Relaxed structures: Ba2ZrSnO6

One point defect at a time was put into Ba2ZrSnO6: Zr interstitial; Cu interstitial. The perfect cell has 30 atoms. Its lattice was held, and the atoms relaxed.

A neutral Zr interstitial in Ba2ZrSnO6 (P4/mmm), 30-atom cell, relaxed in PBEsol (VASP):
31
Lattice="0 5.9037 0 -0.017 0 8.2784 8.8555 -2.9519 0.0182" pbc="T T T"
Ba 2.921 3.046 0.078
O 3.321 0.142 0.16
O 5.463 2.083 0.418
Zr 5.191 0.247 1.367
O 6.982 -1.266 1.723
O 1.169 1.41 1.841
O 1.295 4.471 1.817
Zr 8.748 0.06 1.953
Zr 2.657 0.053 2.22
Zr 5.773 3.035 2.203
O 7.171 1.42 2.314
O 4.208 4.408 2.253
O 4.208 1.519 2.633
O 0.296 2.966 3.978
Ba 8.778 2.915 4.106
O 2.59 -0.052 4.234
O 5.951 3.143 4.189
Ba 6.009 -0.048 4.277
Ba 3.004 3.023 4.289
O 7.843 -1.474 5.921
O 4.547 1.318 5.916
O 7.567 1.382 5.881
Sn 0.272 3.004 6.059
O 4.272 4.398 6.187
Sn 2.996 0.049 6.276
Sn 5.908 2.84 6.293
O 1.749 1.642 6.448
O 1.47 4.591 6.457
Ba 6.353 -0.254 7.398
Ba 8.775 -2.925 8.126
O 8.79 0.086 8.178

A neutral Cu interstitial in Ba2ZrSnO6 (P4/mmm), 30-atom cell, relaxed in PBEsol (VASP):
31
Lattice="0 5.9037 0 -0.017 0 8.2784 8.8555 -2.9519 0.0182" pbc="T T T"
O 8.821 0 0.024
O 4.39 4.428 1.658
O 7.307 -1.435 2.037
Zr 2.892 -0.002 1.961
Zr 5.887 2.953 1.967
O 1.472 4.387 2.025
Zr 8.817 0 2.055
O 1.396 1.424 2.149
O 4.389 1.476 2.103
O 7.383 1.528 2.161
Cu 4.386 4.428 3.629
O 3.018 -0.189 4.093
O 8.813 0 4.125
O 5.752 3.141 4.098
Ba 6.138 0.347 4.243
Ba 2.632 2.605 4.236
Ba 8.813 2.952 4.153
O 1.347 1.368 6.127
O 4.381 1.476 6.142
O 7.415 1.584 6.14
O 7.28 -1.392 6.218
Sn 2.927 -0.063 6.215
Sn 8.809 0 6.235
Sn 5.835 3.015 6.221
O 1.482 4.344 6.206
O 4.38 4.428 6.483
Ba 5.879 0.029 8.228
Ba 2.875 2.923 8.222
Ba 8.805 2.952 8.207
O 2.768 0.173 8.256
O 5.986 2.779 8.263
